Crystal record: Co2Ni3Si10 (R-3m)

The starting structure is that of NiSi2 (Fm-3m), with 2/5 of the Ni replaced by Co in one ordered arrangement.

Structure relaxed by PBEsol in the program VASP. Relaxed separately: the machine-learned potential MACE-MPA-0.

Computing times, on virtual CPUs of a shared server
Method | k-points | One run
PBEsol (VASP) | 10×10×10 | 3.7 min on 8 CPUs
MACE-MPA-0 | n/a | under 1 s on 1 CPU
One run is the wall time to compute the 15-atom cell from scratch, at fixed geometry with those k-points, plus any analysis of its bands, orbitals and charges, which differs between methods.

The density of states is a broadened average over interpolated bands, and can be 20% or more from the value at the Fermi level itself. The properties listed below are for a state with no moment on Co or Ni.

{"space_group": "R-3m (No. 166, hexagonal axes)", "abc_angstrom": [3.774, 3.774, 46.422], "angles": [90, 90, 120], "sites": [["Si", "6c", 0, 0, 0.3502], ["Si", "6c", 0, 0, 0.0506], ["Si", "6c", 0, 0, 0.2485], ["Si", "6c", 0, 0, 0.4515], ["Si", "6c", 0, 0, 0.1505], ["Co", "6c", 0, 0, 0.2002], ["Ni", "3a", 0, 0, 0], ["Ni", "6c", 0, 0, 0.3997]]}

Property | Method and value
Formation energy (eV/atom) | PBEsol gives −0.528, MACE-MPA-0 gives −0.418
Volume per atom (Å³) | PBEsol gives 12.72, MACE-MPA-0 gives 13.24
Bulk modulus (GPa) | MACE-MPA-0 gives 179
Density of states within 0.4 eV of E_F (states/eV per atom) | PBEsol gives 0.22

It has no band gap in PBEsol. The tight-binding model GFN1-xTB disagrees on the volume per atom, giving 14.36 Å³.

At 0 K, MACE-MPA-0 finds no imaginary vibration in a supercell of 60 atoms.